Crystal record: La5AuS8 (I-4)

La5AuS8 was built from La5AgS8 (I-4) by replacing Ag by Au.

Method
Our DFT code relaxed the cell in r2SCAN, with our DFT code's soft PAW datasets, plane waves to 500 eV, Gaussian smearing of 0.02 eV. That geometry also served for the hybrid HSE06 (VASP). A copy was also relaxed with PBEsol (our DFT code).

Computing times, on virtual CPUs of a shared AMD EPYC server
Method | k-points | One run
r2SCAN (our DFT code) | 4×4×4 | 87 s on 1 CPU
PBEsol (our DFT code) | 4×4×4 | 46 s on 1 CPU
SCAN (VASP) | 4×4×4 | not given
TASK (VASP) | 4×4×4 | not given
B1WC (VASP) | 2×2×2 | not given
HSE06 (VASP) | 2×2×2 | not given
One run is the wall time to compute the 14-atom cell from scratch, at fixed geometry with those k-points, plus any analysis of its bands, orbitals and charges, which differs between methods.

A machine-learned potential finds that this structure, once disturbed, distorts and gains at least 43 meV per atom. The formation energy's elemental references include the S8 molecule.

Structure
data_La5AuS8
_symmetry_space_group_name_H-M 'I-4'
_symmetry_Int_Tables_number 82
_cell_length_a 8.676
_cell_length_b 8.676
_cell_length_c 8.854
_cell_angle_alpha 90
_cell_angle_beta 90
_cell_angle_gamma 90
loop_
_atom_site_label
_atom_site_fract_x
_atom_site_fract_y
_atom_site_fract_z
S1 0.0624 0.6865 0.0443
S2 0.1856 0.0798 0.3227
Au1 0 0 0
La1 0.5 0 0.25
La2 0.2512 0.3659 0.1355

Properties
Band gap (eV): r2SCAN gives 1.23, HSE06 gives 1.79, PBEsol gives 0.84
Formation energy (eV/atom): r2SCAN gives −2.191, PBEsol gives −1.943
Volume per atom (Å³): r2SCAN gives 23.80, PBEsol gives 22.58
Harmonic-mean electron mass (m_e): r2SCAN gives 0.790, PBEsol gives 0.801
Harmonic-mean hole mass (m_e): r2SCAN gives 0.97, PBEsol gives 0.96

In r2SCAN the gap is indirect; the valence edge is mainly S p and Au d.

Stability
At 0 K, r2SCAN finds it unstable, with imaginary vibration at the zone centre (down to 57i cm⁻¹).